Relaxed structures: Mg3Pd2AuGa3

In Mg3Pd2AuGa3, one Mg atom in 9 was replaced by Mn, Cu or In. All runs used one cell of 27 atoms, in which the atoms and the lattice relaxed.

Mg3Pd2AuGa3 (P-62m), relaxed in r2SCAN:
{"group": "P-62m", "cell": {"a": 7.377, "c": 3.201}, "sites": [["Au", "1a", 0, 0, 0], ["Ga", "3g", 0, 0.2959, 0.5], ["Mg", "3f", 0, 0.619, 0], ["Pd", "2d", "1/3", "2/3", 0.5]]}

Mg3Pd2AuGa3 (P-62m), relaxed in PBEsol:
{"group": "P-62m", "cell": {"a": 7.364, "c": 3.172}, "sites": [["Au", "1a", 0, 0, 0], ["Ga", "3g", 0, 0.2957, 0.5], ["Mg", "3f", 0, 0.6189, 0], ["Pd", "2d", "1/3", "2/3", 0.5]]}

Mg3Pd2AuGa3 (P-62m), relaxed in HSE06:
{"group": "P-62m", "cell": {"a": 7.421, "c": 3.192}, "sites": [["Au", "1a", 0, 0, 0], ["Ga", "3g", 0, 0.7043, 0.5], ["Mg", "3f", 0, 0.3818, 0], ["Pd", "2d", "1/3", "2/3", 0.5]]}

Mn substituting for Mg in Mg3Pd2AuGa3 (P-62m), 1 in 9, spin-polarized, relaxed in r2SCAN:
{"group": "Amm2", "cell": {"a": 9.559, "b": 12.79, "c": 7.349}, "sites": [["Au", "2a", 0, 0, 0.002], ["Au", "4c", 0.3314, 0, 0.9981], ["Ga", "2b", 0.5, 0, 0.704], ["Ga", "4c", 0.1609, 0, 0.6994], ["Ga", "4e", 0.5, 0.1479, 0.1469], ["Ga", "8f", 0.1649, 0.1469, 0.1508], ["Mg", "4c", 0.3306, 0, 0.3806], ["Mg", "4d", 0, 0.19, 0.8113], ["Mg", "8f", 0.3326, 0.1904, 0.8093], ["Mn", "2a", 0, 0, 0.3812], ["Pd", "4e", 0.5, 0.166, 0.4993], ["Pd", "8f", 0.1643, 0.1676, 0.5003]]}

Mn substituting for Mg in Mg3Pd2AuGa3 (P-62m), 1 in 9, spin-polarized, relaxed in PBEsol:
{"group": "Amm2", "cell": {"a": 9.446, "b": 12.76, "c": 7.325}, "sites": [["Au", "2a", 0, 0, 0.0041], ["Au", "4c", 0.3299, 0, 0.9966], ["Ga", "2b", 0.5, 0, 0.7039], ["Ga", "4c", 0.1579, 0, 0.6972], ["Ga", "4e", 0.5, 0.1473, 0.1459], ["Ga", "8f", 0.1637, 0.1463, 0.1525], ["Mg", "4c", 0.3295, 0, 0.3804], ["Mg", "4d", 0, 0.1896, 0.8124], ["Mg", "8f", 0.3323, 0.1905, 0.809], ["Mn", "2a", 0, 0, 0.3818], ["Pd", "4e", 0.5, 0.1659, 0.4988], ["Pd", "8f", 0.1628, 0.1678, 0.5005]]}

Mn substituting for Mg in Mg3Pd2AuGa3 (P-62m), 1 in 9, spin-polarized, relaxed in HSE06:
{"group": "Amm2", "cell": {"a": 9.547, "b": 12.873, "c": 7.399}, "sites": [["Au", "2a", 0, 0, 0.0004], ["Au", "4c", 0.332, 0, 0.9986], ["Ga", "2b", 0.5, 0, 0.7041], ["Ga", "4c", 0.1631, 0, 0.701], ["Ga", "4e", 0.5, 0.1478, 0.1471], ["Ga", "8f", 0.1657, 0.1471, 0.1498], ["Mg", "4c", 0.3315, 0, 0.3815], ["Mg", "4d", 0, 0.1906, 0.8103], ["Mg", "8f", 0.333, 0.1907, 0.8091], ["Mn", "2a", 0, 0, 0.382], ["Pd", "4e", 0.5, 0.1662, 0.4996], ["Pd", "8f", 0.1654, 0.1676, 0.5004]]}

Cu substituting for Mg in Mg3Pd2AuGa3 (P-62m), 1 in 9, relaxed in r2SCAN:
{"group": "Amm2", "cell": {"a": 9.473, "b": 12.798, "c": 7.344}, "sites": [["Au", "2a", 0, 0, 0.0051], ["Au", "4c", 0.3288, 0, 0.9988], ["Cu", "2a", 0, 0, 0.3797], ["Ga", "2b", 0.5, 0, 0.7037], ["Ga", "4c", 0.1519, 0, 0.6917], ["Ga", "4e", 0.5, 0.1475, 0.1455], ["Ga", "8f", 0.1627, 0.1469, 0.1541], ["Mg", "4c", 0.3283, 0, 0.3811], ["Mg", "4d", 0, 0.1893, 0.8143], ["Mg", "8f", 0.3321, 0.1897, 0.8084], ["Pd", "4e", 0.5, 0.1663, 0.4978], ["Pd", "8f", 0.1622, 0.1678, 0.5008]]}

Cu substituting for Mg in Mg3Pd2AuGa3 (P-62m), 1 in 9, relaxed in PBEsol:
{"group": "Amm2", "cell": {"a": 9.372, "b": 12.773, "c": 7.334}, "sites": [["Au", "2a", 0, 0, 0.0055], ["Au", "4c", 0.3287, 0, 0.9978], ["Cu", "2a", 0, 0, 0.3806], ["Ga", "2b", 0.5, 0, 0.703], ["Ga", "4c", 0.1529, 0, 0.6924], ["Ga", "4e", 0.5, 0.1473, 0.1452], ["Ga", "8f", 0.1624, 0.1468, 0.1545], ["Mg", "4c", 0.3278, 0, 0.3804], ["Mg", "4d", 0, 0.189, 0.8145], ["Mg", "8f", 0.3321, 0.1899, 0.8084], ["Pd", "4e", 0.5, 0.1664, 0.4976], ["Pd", "8f", 0.1618, 0.1676, 0.5009]]}

Cu substituting for Mg in Mg3Pd2AuGa3 (P-62m), 1 in 9, relaxed in HSE06:
{"group": "Amm2", "cell": {"a": 9.446, "b": 12.885, "c": 7.39}, "sites": [["Au", "2a", 0, 0, 0.0014], ["Au", "4c", 0.3291, 0, 0.9988], ["Cu", "2a", 0, 0, 0.3783], ["Ga", "2b", 0.5, 0, 0.7034], ["Ga", "4c", 0.1536, 0, 0.6913], ["Ga", "4e", 0.5, 0.1475, 0.1458], ["Ga", "8f", 0.1625, 0.1465, 0.1546], ["Mg", "4c", 0.3287, 0, 0.3815], ["Mg", "4d", 0, 0.1899, 0.8136], ["Mg", "8f", 0.3322, 0.1901, 0.8086], ["Pd", "4e", 0.5, 0.1665, 0.4982], ["Pd", "8f", 0.1632, 0.1682, 0.5014]]}

In substituting for Mg in Mg3Pd2AuGa3 (P-62m), 1 in 9, relaxed in r2SCAN:
{"group": "Amm2", "cell": {"a": 9.682, "b": 12.751, "c": 7.401}, "sites": [["Au", "2a", 0, 0, 0.9945], ["Au", "4c", 0.3368, 0, 0.0042], ["Ga", "2b", 0.5, 0, 0.7032], ["Ga", "4c", 0.1709, 0, 0.7131], ["Ga", "4e", 0.5, 0.1481, 0.1496], ["Ga", "8f", 0.1714, 0.1493, 0.1433], ["In", "2a", 0, 0, 0.3811], ["Mg", "4c", 0.335, 0, 0.3818], ["Mg", "4d", 0, 0.1916, 0.8087], ["Mg", "8f", 0.3341, 0.1902, 0.8092], ["Pd", "4e", 0.5, 0.1675, 0.5], ["Pd", "8f", 0.1683, 0.1647, 0.4991]]}

In substituting for Mg in Mg3Pd2AuGa3 (P-62m), 1 in 9, relaxed in PBEsol:
{"group": "Amm2", "cell": {"a": 9.597, "b": 12.722, "c": 7.383}, "sites": [["Au", "2a", 0, 0, 0.9963], ["Au", "4c", 0.3368, 0, 0.0035], ["Ga", "2b", 0.5, 0, 0.7035], ["Ga", "4c", 0.1703, 0, 0.7132], ["Ga", "4e", 0.5, 0.148, 0.1492], ["Ga", "8f", 0.171, 0.149, 0.1433], ["In", "2a", 0, 0, 0.3822], ["Mg", "4c", 0.3348, 0, 0.3817], ["Mg", "4d", 0, 0.1917, 0.8085], ["Mg", "8f", 0.334, 0.1904, 0.809], ["Pd", "4e", 0.5, 0.1674, 0.4999], ["Pd", "8f", 0.1683, 0.1648, 0.4992]]}

In substituting for Mg in Mg3Pd2AuGa3 (P-62m), 1 in 9, relaxed in HSE06:
{"group": "Amm2", "cell": {"a": 9.661, "b": 12.823, "c": 7.438}, "sites": [["Au", "2a", 0, 0, 0.9955], ["Au", "4c", 0.3367, 0, 0.0034], ["Ga", "2b", 0.5, 0, 0.7033], ["Ga", "4c", 0.17, 0, 0.7132], ["Ga", "4e", 0.5, 0.1479, 0.1491], ["Ga", "8f", 0.1714, 0.149, 0.1435], ["In", "2a", 0, 0, 0.3821], ["Mg", "4c", 0.335, 0, 0.3823], ["Mg", "4d", 0, 0.1922, 0.8084], ["Mg", "8f", 0.3342, 0.1907, 0.8087], ["Pd", "4e", 0.5, 0.1676, 0.4998], ["Pd", "8f", 0.1682, 0.1648, 0.4994]]}
